Relaxed structures: AgCu2AsS4

In AgCu2AsS4, every S atom was replaced by O, Se or Te. Each began in the structure of AgCu2AsS4, and the atoms and the lattice relaxed within its symmetry.

AgCu2AsS4 (I-42m), relaxed in HSE06 (our DFT code):
{"group": "I-42m", "cell": {"a": 5.585, "c": 10.146}, "sites": [["Ag", "2a", 0, 0, 0], ["As", "2b", 0, 0, 0.5], ["Cu", "4d", 0, 0.5, 0.25], ["S", "8i", 0.2224, 0.2224, 0.631]]}

AgCu2AsS4 (I-42m), relaxed in HISS (our DFT code):
{"group": "I-42m", "cell": {"a": 5.58, "c": 10.069}, "sites": [["Ag", "2a", 0, 0, 0], ["As", "2b", 0, 0, 0.5], ["Cu", "4d", 0, 0.5, 0.25], ["S", "8i", 0.2205, 0.2205, 0.63]]}

AgCu2AsS4 (I-42m), relaxed in rev-vdW-DF2 (CP2K):
{"group": "I-42m", "cell": {"a": 5.57, "c": 10.357}, "sites": [["Ag", "2a", 0, 0, 0], ["As", "2b", 0, 0, 0.5], ["Cu", "4d", 0, 0.5, 0.25], ["S", "8i", 0.2306, 0.2306, 0.6355]]}

AgCu2AsO4 (I-42m), unstable to distortion according to a learned potential, relaxed in PBEsol (our DFT code):
{"group": "I-42m", "cell": {"a": 5.049, "c": 7.819}, "sites": [["Ag", "2a", 0, 0, 0], ["As", "2b", 0, 0, 0.5], ["Cu", "4d", 0, 0.5, 0.25], ["O", "8i", 0.1957, 0.1957, 0.6315]]}

AgCu2AsO4 (I-42m), unstable to distortion according to a learned potential, relaxed in HSE06 (our DFT code) (doubtful: it relaxed to a cell whose proportions differ from the given one's by over 8%):
{"group": "I-42m", "cell": {"a": 5.075, "c": 8.096}, "sites": [["Ag", "2a", 0, 0, 0], ["As", "2b", 0, 0, 0.5], ["Cu", "4d", 0, 0.5, 0.25], ["O", "8i", 0.1918, 0.1918, 0.6222]]}

AgCu2AsO4 (I-42m), unstable to distortion according to a learned potential, relaxed in HISS (our DFT code) (doubtful: it relaxed to a cell whose proportions differ from the given one's by over 8%):
{"group": "I-42m", "cell": {"a": 5.041, "c": 8.089}, "sites": [["Ag", "2a", 0, 0, 0], ["As", "2b", 0, 0, 0.5], ["Cu", "4d", 0, 0.5, 0.25], ["O", "8i", 0.1915, 0.1915, 0.6208]]}

AgCu2AsSe4 (I-42m), relaxed in HISS (our DFT code):
{"group": "I-42m", "cell": {"a": 5.848, "c": 10.66}, "sites": [["Ag", "2a", 0, 0, 0], ["As", "2b", 0, 0, 0.5], ["Cu", "4d", 0, 0.5, 0.25], ["Se", "8i", 0.2261, 0.2261, 0.6322]]}

AgCu2AsTe4 (I-42m), relaxed in HISS (our DFT code):
{"group": "I-42m", "cell": {"a": 6.197, "c": 11.635}, "sites": [["Ag", "2a", 0, 0, 0], ["As", "2b", 0, 0, 0.5], ["Cu", "4d", 0, 0.5, 0.25], ["Te", "8i", 0.2353, 0.2353, 0.6348]]}

AgCu2AsSe4 (I-42m), held on the lattice of AgCu2AsS4, relaxed in r2SCAN (our DFT code):
{"group": "I-42m", "cell": {"a": 5.53, "c": 10.174}, "sites": [["Ag", "2a", 0, 0, 0], ["As", "2b", 0, 0, 0.5], ["Cu", "4d", 0, 0.5, 0.25], ["Se", "8i", 0.2355, 0.2355, 0.6367]]}

AgCu2AsSe4 (I-42m), held on the lattice of AgCu2AsS4, relaxed in PBEsol (our DFT code):
{"group": "I-42m", "cell": {"a": 5.446, "c": 10.224}, "sites": [["Ag", "2a", 0, 0, 0], ["As", "2b", 0, 0, 0.5], ["Cu", "4d", 0, 0.5, 0.25], ["Se", "8i", 0.239, 0.239, 0.6372]]}

AgCu2AsSe4 (I-42m), held on the lattice of AgCu2AsS4, relaxed in HSE06 (our DFT code):
{"group": "I-42m", "cell": {"a": 5.585, "c": 10.148}, "sites": [["Ag", "2a", 0, 0, 0], ["As", "2b", 0, 0, 0.5], ["Cu", "4d", 0, 0.5, 0.25], ["Se", "8i", 0.2326, 0.2326, 0.6352]]}

AgCu2AsSe4 (I-42m), held on the lattice of AgCu2AsS4, relaxed in HISS (our DFT code):
{"group": "I-42m", "cell": {"a": 5.581, "c": 10.068}, "sites": [["Ag", "2a", 0, 0, 0], ["As", "2b", 0, 0, 0.5], ["Cu", "4d", 0, 0.5, 0.25], ["Se", "8i", 0.2309, 0.2309, 0.6345]]}
